Relaxed structures: Ni3In

Biaxial strain was applied to Ni3In in the (0001) plane. Positive strain is tensile. The atoms and the rest of the lattice relaxed, so that the only stress is the imposed one.

Ni3In (P63/mmc), spin-polarized, relaxed in PBEsol:
{"group": "P6_3/mmc", "cell": {"a": 5.266, "c": 4.165}, "sites": [["In", "2d", "1/3", "2/3", 0.75], ["Ni", "6h", 0.1565, 0.313, 0.25]]}

Ni3In (P63/mmc), +1.5% biaxial strain in the (0001) plane, spin-polarized, relaxed in PBEsol:
{"group": "P6_3/mmc", "cell": {"a": 5.345, "c": 4.117}, "sites": [["In", "2d", "1/3", "2/3", 0.75], ["Ni", "6h", 0.1552, 0.3103, 0.25]]}

Ni3In (P63/mmc), +3% biaxial strain in the (0001) plane, spin-polarized, relaxed in PBEsol:
{"group": "P6_3/mmc", "cell": {"a": 5.424, "c": 4.072}, "sites": [["In", "2d", "1/3", "2/3", 0.75], ["Ni", "6h", 0.1538, 0.3077, 0.25]]}

Ni3In (P63/mmc), +4.5% biaxial strain in the (0001) plane, spin-polarized, relaxed in PBEsol:
{"group": "P6_3/mmc", "cell": {"a": 5.503, "c": 4.024}, "sites": [["In", "2d", "1/3", "2/3", 0.75], ["Ni", "6h", 0.1525, 0.3051, 0.25]]}

Ni3In (P63/mmc), +4.5% biaxial strain in the (0001) plane, other dimensions held, spin-polarized, relaxed in PBEsol:
{"group": "P6_3/mmc", "cell": {"a": 5.503, "c": 4.165}, "sites": [["In", "2d", "1/3", "2/3", 0.75], ["Ni", "6h", 0.1524, 0.3048, 0.25]]}
